Hg5ZnSe2Te4 (P3m1)

This crystal was modelled from Cd5ZnSe2Te4 (P3m1; itself made from CdTe by substitution) by replacing Cd by Hg.

We optimised the atoms and lattice with plane-wave r2SCAN in our DFT code, keeping the symmetry. For comparison we relaxed it with PBEsol (our DFT code) and PBEsol+U (VASP; U = 7.5 eV on Zn d).

Computing times, on virtual CPUs of a shared AMD EPYC server
Method | k-points | One run
r2SCAN (our DFT code) | 7×7×1 | 85 s on 1 CPU
PBEsol (our DFT code) | 7×7×1 | 40 s on 1 CPU
PBEsol+U (VASP) | 7×7×1 | not given
r2SCAN+SOC (our DFT code) | 7×7×1 | 84 s on 4 CPUs
SCAN+rVV10 (VASP) | 7×7×1 | not given
One run is the wall time to compute the 12-atom cell from scratch, at fixed geometry with those k-points, plus any analysis of its bands, orbitals and charges, which differs between methods.

The crystal is trigonal, P3m1 (No. 156), with a = 4.503 Å, c = 22.090 Å. Its sites are Zn 1c (2/3, 1/3, 0.3324); Se 1a (0, 0, 0.1306), 1a (0, 0, 0.6203); Hg 1a (0, 0, 0.0101), 1b (1/3, 2/3, 0.1684), 1a (0, 0, 0.4997), 1b (1/3, 2/3, 0.6570), 1c (2/3, 1/3, 0.8345); Te 1b (1/3, 2/3, 0.2972), 1c (2/3, 1/3, 0.4521), 1b (1/3, 2/3, 0.7858), 1c (2/3, 1/3, 0.9619). Zn has 4 Te at 2.64 to 2.71 Å.

Formation energy (eV/atom): r2SCAN gives −0.260, PBEsol gives −0.193
Volume per atom (Å³): r2SCAN gives 32.32, PBEsol gives 31.47, PBEsol+U gives 31.48
Bulk modulus (GPa): PBEsol gives 46
Shear modulus (GPa): PBEsol gives 15
Debye temperature from elasticity (K): PBEsol gives 148
Highest TO phonon at Γ (cm⁻¹): r2SCAN gives 181, PBEsol gives 182

It has no band gap in r2SCAN. The force field Stillinger-Weber disagrees on the highest TO phonon at Γ, giving 266 cm⁻¹. The hybrid HSE06 in our DFT code has no result, as its electronic state failed the program's own checks. The hybrid r2SCAN0 in the program VASP has no result, as it failed a test of convergence.

At 0 K, r2SCAN finds no imaginary vibration at the zone centre.